Trigonal ScSbCo2O6 from first principles

This crystal was modelled from ScSbNi2O6 (R3) by replacing Ni by Co.

Structure relaxed by r2SCAN in our DFT code. Relaxed separately: the hybrid HSE06 (our DFT code) and PBEsol (our DFT code).

Computing times, on virtual CPUs of a shared AMD EPYC server
Method | k-points | One run
r2SCAN (our DFT code) | 8×8×8 | 3.3 min on 1 CPU
PBEsol (our DFT code) | 8×8×8 | 2.3 min on 1 CPU
SCAN+rVV10 (VASP) | 8×8×8 | not given
r2SCAN (our DFT code, second run) | 8×8×8 | 1.9 min on 1 CPU
HSE06 (our DFT code) | 8×8×8 | 78 s on 16 CPUs
HISS (our DFT code) | 8×8×8 | 73 s on 16 CPUs
HSE06 (VASP) | 5×5×5 | not given
PBEsol+DMFT (w2dynamics) | 8×8×8 | not given
One run is the wall time to compute the 10-atom cell from scratch, at fixed geometry with those k-points, plus any analysis of its bands, orbitals and charges, which differs between methods. DMFT's k-points and times are for primitive cells, which can have fewer atoms, and one run covers its bands and all the iterations of its loop.

Spin-orbit coupling is left out of the properties listed below, though the crystal holds Sb. Bulk ScSbCo2O6 was computed with parallel spins. At its relaxed geometry under PBEsol, the lower of two antiparallel starts ends about 65 meV per magnetic atom lower, so the moment, gap and stability given are not the ground state's.

The crystal is trigonal (R3). Its primitive cell in POSCAR format:
ScSbCo2O6
1.0
4.0708 -2.7428 2.6126
0.5114 -5.537 0
4.0708 -2.7428 -2.6126
O Sc Co Sb
6 1 2 1
Direct
0.5775 0.9209 0.2001
0.9209 0.2001 0.5775
0.2001 0.5775 0.9209
0.4028 0.0945 0.6858
0.0945 0.6858 0.4028
0.6858 0.4028 0.0945
0.7962 0.7962 0.7962
0.0088 0.0088 0.0088
0.5121 0.5121 0.5121
0.3017 0.3017 0.3017

Method | Band gap (eV) | Formation energy (eV/atom) | Spin moment per atom (μB) | Volume per atom (Å³)
r2SCAN | 1.35 | −1.982 | 0.60 | 11.04
HSE06 | 3.75 | −2.084 | 0.60 | 11.05
PBEsol | 0.00 | −1.644 | 0.60 | 10.86

In r2SCAN the valence edge is mainly Co d; the conduction edge is mainly Co d. The hybrid HISS in our DFT code disagrees on the band gap, giving 5.24 eV. Local-orbital LDA in the program CP2K has no result, as it didn't converge within the allowed steps. Dynamical mean-field theory (PBEsol+DMFT in w2dynamics; U = 8.1 eV and J = 0.88 eV on Co d; a static U of 8 eV on O p and 2 eV on Sb p) describes the paramagnet at 600 K. Such results depend on U and J, and a gap is typically 0.6 eV off. The paramagnet is an insulator, whose states are 90% Co d just below the gap and 16% just above. It has a gap of about 2.9 eV and unscreened d moments of up to 2.9 μB.

At 0 K, r2SCAN finds no imaginary vibration at the zone centre.